Relaxed structures: Pt5TlAs

One point defect at a time was put into Pt5TlAs: Pt-on-As antisite; Pt vacancy (12-fold site). The perfect cell has 28 atoms. Its lattice was held, and the atoms relaxed.

A neutral Pt-on-As antisite in Pt5TlAs (P4/mmm), 28-atom cell, relaxed in r2SCAN (VASP):
{"group": "I4/mmm", "cell": {"a": 8.079, "c": 14.403}, "sites": [["As", "2b", 0, 0, 0.5], ["As", "4c", 0, 0.5, 0], ["Pt", "2a", 0, 0, 0], ["Pt", "4d", 0, 0.5, 0.25], ["Pt", "4e", 0, 0, 0.2507], ["Pt", "16n", 0, 0.2486, 0.3965], ["Pt", "16n", 0, 0.2554, 0.1105], ["Tl", "8f", 0.25, 0.25, 0.25]]}

A neutral Pt-on-As antisite in Pt5TlAs (P4/mmm), 28-atom cell, relaxed in PBEsol (VASP):
{"group": "I4/mmm", "cell": {"a": 8.037, "c": 14.283}, "sites": [["As", "2b", 0, 0, 0.5], ["As", "4c", 0, 0.5, 0], ["Pt", "2a", 0, 0, 0], ["Pt", "4d", 0, 0.5, 0.25], ["Pt", "4e", 0, 0, 0.2509], ["Pt", "16n", 0, 0.2488, 0.396], ["Pt", "16n", 0, 0.2548, 0.1107], ["Tl", "8f", 0.25, 0.25, 0.25]]}

A neutral Pt vacancy (12-fold site) in Pt5TlAs (P4/mmm), 28-atom cell, relaxed in r2SCAN (VASP):
{"group": "I4/mmm", "cell": {"a": 8.079, "c": 14.403}, "sites": [["As", "4d", 0, 0.5, 0.25], ["As", "4e", 0, 0, 0.2484], ["Pt", "2b", 0, 0, 0.5], ["Pt", "4c", 0, 0.5, 0], ["Pt", "16n", 0, 0.2482, 0.3564], ["Pt", "16n", 0, 0.2518, 0.1467], ["Tl", "8h", 0.2363, 0.2363, 0]]}

A neutral Pt vacancy (12-fold site) in Pt5TlAs (P4/mmm), 28-atom cell, relaxed in PBEsol (VASP):
{"group": "I4/mmm", "cell": {"a": 8.037, "c": 14.283}, "sites": [["As", "4d", 0, 0.5, 0.25], ["As", "4e", 0, 0, 0.2487], ["Pt", "2b", 0, 0, 0.5], ["Pt", "4c", 0, 0.5, 0], ["Pt", "16n", 0, 0.2483, 0.357], ["Pt", "16n", 0, 0.2518, 0.1464], ["Tl", "8h", 0.2365, 0.2365, 0]]}
